Orthorhombic Al2Ga2Sb3P from first principles

This crystal was derived from GaP (F-43m) by replacing 75% of the P by Sb in an ordered pattern, then replacing 50% of the Ga by Al in an ordered pattern.

We optimised the atoms and lattice with plane-wave r2SCAN in our DFT code, keeping the symmetry. For comparison we relaxed it with the hybrid HSE06 (VASP) and PBEsol (our DFT code).

Computing times, on virtual CPUs of a shared AMD EPYC server
Method | k-points | One run
r2SCAN (our DFT code) | 6×6×6 | 96 s on 1 CPU
r2SCAN (VASP) | 6×6×6 | not given
PBEsol (our DFT code) | 6×6×6 | 72 s on 1 CPU
r2SCAN+rVV10 (VASP) | 6×6×6 | not given
TASK (VASP) | 6×6×6 | not given
HSE06 (VASP) | 3×3×3 | not given
One run is the wall time to compute the 8-atom cell from scratch, at fixed geometry with those k-points, plus any analysis of its bands, orbitals and charges, which differs between methods. Semilocal runs correct the energies, forces and stresses of HSE06 (VASP) for a coarse k-mesh, and a single run's time leaves them out.

Spin-orbit coupling is left out of the properties listed below, though the crystal holds Sb. The formation energy's elemental references include orthorhombic P. The HSE06 k-mesh is coarse, which can put its gap about 0.05 eV off.

The crystal is orthorhombic (Cmm2). Its primitive cell in extended XYZ format, in Å:
8
Lattice="3.4512 -2.4404 -4.2268 3.4519 4.8865 -0.0028 3.4519 -2.4456 4.2304" pbc="T T T"
Sb 7.763 0.002 0.004
Sb 4.311 -1.218 -2.11
Sb 4.298 -1.211 2.135
P 4.327 2.435 -0.016
Al 3.503 4.726 0.006
Al 3.503 1.308 1.979
Ga 6.78 2.449 0.008
Ga 3.482 1.283 -2.011

Property | Method and value
Band gap (eV) | r2SCAN gives 0.50, HSE06 gives 0.83, PBEsol gives 0.17
Formation energy (eV/atom) | r2SCAN gives −0.293, HSE06 gives −0.300, PBEsol gives −0.166
Volume per atom (Å³) | r2SCAN gives 26.74, HSE06 gives 26.72, PBEsol gives 26.48
Bulk modulus (GPa) | PBEsol gives 59

In r2SCAN the gap is indirect; the valence edge is mainly Sb p.

At 0 K, r2SCAN finds no imaginary vibration at the zone centre. Its r2SCAN energy of mixing from Ga4Sb3P and Al4Sb3P in the P-43m structure is +4 meV/atom.